Relaxed structures: ScIrCoIn

In ScIrCoIn, one Sc atom in 8 was replaced by Y, Er or Hf. All runs used one cell of 32 atoms, in which the atoms and the lattice relaxed.

ScIrCoIn (F-43m), relaxed in PBEsol:
{"group": "F-43m", "cell": {"a": 6.274}, "sites": [["Co", "4d", 0.25, 0.25, 0.75], ["In", "4b", 0, 0, 0.5], ["Ir", "4c", 0.25, 0.25, 0.25], ["Sc", "4a", 0, 0, 0]]}

ScIrCoIn (F-43m), relaxed in HSE06:
{"group": "F-43m", "cell": {"a": 6.304}, "sites": [["Co", "4d", 0.25, 0.25, 0.75], ["In", "4b", 0, 0, 0.5], ["Ir", "4c", 0.25, 0.25, 0.25], ["Sc", "4a", 0, 0, 0]]}

ScIrCoIn (F-43m), relaxed in HISS:
{"group": "F-43m", "cell": {"a": 6.28}, "sites": [["Co", "4d", 0.25, 0.25, 0.75], ["In", "4b", 0, 0, 0.5], ["Ir", "4c", 0.25, 0.25, 0.25], ["Sc", "4a", 0, 0, 0]]}

Y substituting for Sc in ScIrCoIn (F-43m), 1 in 8, relaxed in PBEsol:
{"group": "F-43m", "cell": {"a": 12.601}, "sites": [["Co", "16e", 0.1252, 0.1252, 0.6252], ["Co", "16e", 0.1276, 0.1276, 0.1276], ["In", "4c", 0.25, 0.25, 0.25], ["In", "4d", 0.25, 0.25, 0.75], ["In", "24f", 0, 0, 0.251], ["Ir", "16e", 0.1252, 0.1252, 0.3748], ["Ir", "16e", 0.1275, 0.1275, 0.8725], ["Sc", "4b", 0, 0, 0.5], ["Sc", "24g", 0.0004, 0.25, 0.25], ["Y", "4a", 0, 0, 0]]}

Y substituting for Sc in ScIrCoIn (F-43m), 1 in 8, relaxed in HSE06:
{"group": "F-43m", "cell": {"a": 12.664}, "sites": [["Co", "16e", 0.1253, 0.1253, 0.6253], ["Co", "16e", 0.1274, 0.1274, 0.1274], ["In", "4c", 0.25, 0.25, 0.25], ["In", "4d", 0.25, 0.25, 0.75], ["In", "24f", 0, 0, 0.2511], ["Ir", "16e", 0.1252, 0.1252, 0.3748], ["Ir", "16e", 0.1274, 0.1274, 0.8726], ["Sc", "4b", 0, 0, 0.5], ["Sc", "24g", 0.0003, 0.25, 0.25], ["Y", "4a", 0, 0, 0]]}

Y substituting for Sc in ScIrCoIn (F-43m), 1 in 8, relaxed in HISS:
{"group": "F-43m", "cell": {"a": 12.616}, "sites": [["Co", "16e", 0.1253, 0.1253, 0.6253], ["Co", "16e", 0.1274, 0.1274, 0.1274], ["In", "4c", 0.25, 0.25, 0.25], ["In", "4d", 0.25, 0.25, 0.75], ["In", "24f", 0, 0, 0.2511], ["Ir", "16e", 0.1252, 0.1252, 0.3748], ["Ir", "16e", 0.1274, 0.1274, 0.8726], ["Sc", "4b", 0, 0, 0.5], ["Sc", "24g", 0.0003, 0.25, 0.25], ["Y", "4a", 0, 0, 0]]}

Hf substituting for Sc in ScIrCoIn (F-43m), 1 in 8, spin-polarized, relaxed in PBEsol:
{"group": "F-43m", "cell": {"a": 12.561}, "sites": [["Co", "16e", 0.1242, 0.1242, 0.1242], ["Co", "16e", 0.1254, 0.1254, 0.6254], ["Hf", "4a", 0, 0, 0], ["In", "4c", 0.25, 0.25, 0.25], ["In", "4d", 0.25, 0.25, 0.75], ["In", "24f", 0, 0, 0.2515], ["Ir", "16e", 0.1244, 0.1244, 0.8756], ["Ir", "16e", 0.1252, 0.1252, 0.3748], ["Sc", "4b", 0, 0, 0.5], ["Sc", "24g", 0.0001, 0.25, 0.75]]}

Hf substituting for Sc in ScIrCoIn (F-43m), 1 in 8, spin-polarized, relaxed in HSE06 (doubtful):
{"group": "F-43m", "cell": {"a": 12.821}, "sites": [["Co", "16e", 0.1249, 0.1249, 0.1249], ["Co", "16e", 0.1256, 0.1256, 0.6256], ["Hf", "4a", 0, 0, 0], ["In", "4c", 0.25, 0.25, 0.25], ["In", "4d", 0.25, 0.25, 0.75], ["In", "24f", 0, 0, 0.2511], ["Ir", "16e", 0.1238, 0.1238, 0.8762], ["Ir", "16e", 0.1252, 0.1252, 0.3748], ["Sc", "4b", 0, 0, 0.5], ["Sc", "24g", 0.0003, 0.25, 0.75]]}

Hf substituting for Sc in ScIrCoIn (F-43m), 1 in 8, spin-polarized, relaxed in HISS (doubtful):
{"group": "F-43m", "cell": {"a": 12.812}, "sites": [["Co", "16e", 0.125, 0.125, 0.125], ["Co", "16e", 0.1257, 0.1257, 0.6257], ["Hf", "4a", 0, 0, 0], ["In", "4c", 0.25, 0.25, 0.25], ["In", "4d", 0.25, 0.25, 0.75], ["In", "24f", 0, 0, 0.2509], ["Ir", "16e", 0.1237, 0.1237, 0.8763], ["Ir", "16e", 0.1251, 0.1251, 0.3749], ["Sc", "4b", 0, 0, 0.5], ["Sc", "24g", 0.0002, 0.25, 0.75]]}
